Orthorhombic Rb2TaCl3F from first principles

This crystal was derived from Rb2VCl3F (Immm) by replacing V by Ta.

How was it computed?
We optimised the atoms and lattice with plane-wave r2SCAN in our DFT code, keeping the symmetry. For comparison we relaxed it with the hybrid HSE06 (our DFT code) and PBEsol (our DFT code).

Computing times, on virtual CPUs of a shared AMD EPYC server
Method | k-points | One run
r2SCAN (our DFT code) | 9×9×9 | 1.8 min on 1 CPU
PBEsol (our DFT code) | 9×9×9 | 49 s on 1 CPU
SCAN+rVV10 (VASP) | 9×9×9 | not given
r2SCAN (our DFT code, second run) | 9×9×9 | 52 s on 1 CPU
HSE06 (our DFT code) | 9×9×9 | 58 s on 12 CPUs
One run is the wall time to compute the 7-atom cell from scratch, at fixed geometry with those k-points, plus any analysis of its bands, orbitals and charges, which differs between methods.

HSE06 tends to make a metal's bands too wide and its moments too large, so a GGA is often nearer to measurement. The density of states is a broadened average over interpolated bands, and can be 20% or more from the value at the Fermi level itself.

Where are the atoms?
The crystal is orthorhombic (Immm). Its primitive cell in JSON:
{"lattice_angstrom": [[0.0, 0.0, 4.3187], [0.0, 4.8708, 0.0], [-8.281, -2.4354, -2.1593]], "species": ["F", "Cl", "Cl", "Cl", "Ta", "Rb", "Rb"], "fractional": [[0.5, 0.0, 0.0], [0.0, 0.5, 0.0], [0.8446, 0.8446, 0.6893], [0.1554, 0.1554, 0.3107], [0.0, 0.0, 0.0], [0.6439, 0.6439, 0.2878], [0.3561, 0.3561, 0.7122]]}

What does the calculation predict?
Formation energy (eV/atom): r2SCAN gives −1.691, HSE06 gives −1.494, PBEsol gives −1.511
Volume per atom (Å³): r2SCAN gives 24.89, HSE06 gives 25.27, PBEsol gives 24.13
Bulk modulus (GPa): PBEsol gives 37
Density of states at E_F (states/eV per atom): r2SCAN gives 0.60, HSE06 gives 0.51, PBEsol gives 0.57
Shear modulus (GPa): PBEsol gives 14
Debye temperature from elasticity (K): PBEsol gives 201

It has no band gap in r2SCAN, and the states at the Fermi level are mainly Ta d. It has none in HSE06 either.

What is known of its stability?
At 0 K, r2SCAN finds no imaginary vibration at the zone centre, though the machine-learned potential MACE-MPA-0 finds a vibration that is very soft or unstable.